Crystal record: MgGa4 (I4/m)

This crystal was modelled from MgAl4 (I4/m) by replacing Al by Ga.

The geometry is from r2SCAN (our DFT code, 500 eV cutoff) under symmetry constraints. Values from PBEsol (our DFT code) follow a separate relaxation.

Computing times, on virtual CPUs of a shared Intel Xeon server
Method | k-points | One run
r2SCAN (our DFT code) | 10×10×10 | 1.9 min on 1 CPU
PBEsol (our DFT code) | 10×10×10 | 88 s on 1 CPU
r2SCAN+D4 (our DFT code) | 10×10×10 | 32 s on 1 CPU
HSE06 (our DFT code) | 8×8×8 | 94 s on 4 CPUs
One run is the wall time to compute the 5-atom cell from scratch, at fixed geometry with those k-points, plus any analysis of its bands, orbitals and charges, which differs between methods.

The plasma energy is the unscreened one, from the bands' slopes on the Fermi surface, which was sampled on a fine grid of its own, and not on the k-mesh. It is not the plasmon's energy, which is shifted by transitions between bands. Among metals that have been measured, Drude fits to optical data mostly come within 10% of such values for simple and noble metals. They are up to about 40% lower for transition metals and their compounds, and lower still for strongly correlated ones. The mean over directions is a root mean square. The resistivity is only the part that phonons cause in a perfect, ordered crystal, by the Boltzmann equation with harmonic phonons and no thermal expansion. In tests, half of 74 compounds measured 1.1 to 2 times r2SCAN's value, or 1.2 to 2.1 times PBEsol's, in part from their defects. A quarter measured more, carbides often several times as much, and a few about a third less than was computed. The mean over directions is the inverse of the mean conductivity, and is near a polycrystal's value.

Property | r2SCAN | PBEsol
Formation energy (eV/atom) | 0.013 | −0.065
Volume per atom (Å³) | 17.96 | 17.89
Resistivity from phonons at 300 K (mean over directions), in μΩ cm | n/a | 13.25
Drude plasma energy (mean over directions), in eV | 9.62 | 9.42

It has no band gap in r2SCAN, and the states at the Fermi level are mainly Ga p and Ga s. It has none in HSE06 either. BLYP in the program VASP disagrees on the volume per atom, giving 20.86 Å³.

At 0 K, r2SCAN finds an imaginary vibration in a supercell of 320 atoms, which may only come from too few k-points, though PBEsol finds no imaginary vibration in a supercell of 320 atoms.

The crystal is tetragonal (I4/m). Its primitive cell in POSCAR format:
MgGa4
1.0
-3.3413 3.3413 2.0105
3.3413 -3.3413 2.0105
3.3413 3.3413 -2.0105
Mg Ga
1 4
Direct
0 0 0
0.1948 0.3957 0.5905
0.8052 0.6043 0.4095
0.6043 0.1948 0.799
0.3957 0.8052 0.201